Crystal record: CsLiMoS4 (F-43m)

CsLiMoS4 was built from CsLiMoO4 (F-43m) by replacing O by S.

The geometry is from PBEsol (VASP, 520 eV cutoff) under symmetry constraints. Values from the machine-learned potential PET-MAD-S 1.6 follow a separate relaxation.

Computing times, on virtual CPUs of a shared Intel Xeon (Granite Rapids) server
Method | k-points | One run
PBEsol (VASP) | 5×5×5 | 58 s on 1 CPU
PET-MAD-S 1.6 | n/a | under 1 s on 1 CPU
One run is the wall time to compute the 7-atom cell from scratch, at fixed geometry with those k-points, plus any analysis of its bands, orbitals and charges, which differs between methods.

A machine-learned potential finds that this structure, once disturbed, distorts and gains at least 62 meV per atom. The formation energy's elemental references include the S8 molecule.

{"space_group": "F-43m (No. 216)", "abc_angstrom": [10.34, 10.34, 10.34], "angles": [90, 90, 90], "sites": [["Li", "4b", 0, 0, 0.5], ["S", "16e", 0.1288, 0.1288, 0.3712], ["Mo", "4c", 0.25, 0.25, 0.25], ["Cs", "4d", 0.25, 0.25, 0.75]]}

Mo has 4 S at 2.17 Å.

Property | Method and value
Band gap (eV) | PBEsol gives 1.54
Formation energy (eV/atom) | PBEsol gives −0.772
Volume per atom (Å³) | PBEsol gives 39.48, PET-MAD-S 1.6 gives 40.33
Harmonic-mean electron mass (m_e) | PBEsol gives 3.108
Long-wavelength refractive index | PBEsol gives 1.93
Highest TO phonon at Γ (cm⁻¹) | PBEsol gives 498, PET-MAD-S 1.6 gives 505

In PBEsol the gap is indirect; the valence edge is mainly S p; the conduction edge is mainly Mo d and S p.

At 0 K, PBEsol finds it unstable, with imaginary vibration at the zone centre (down to 64i cm⁻¹).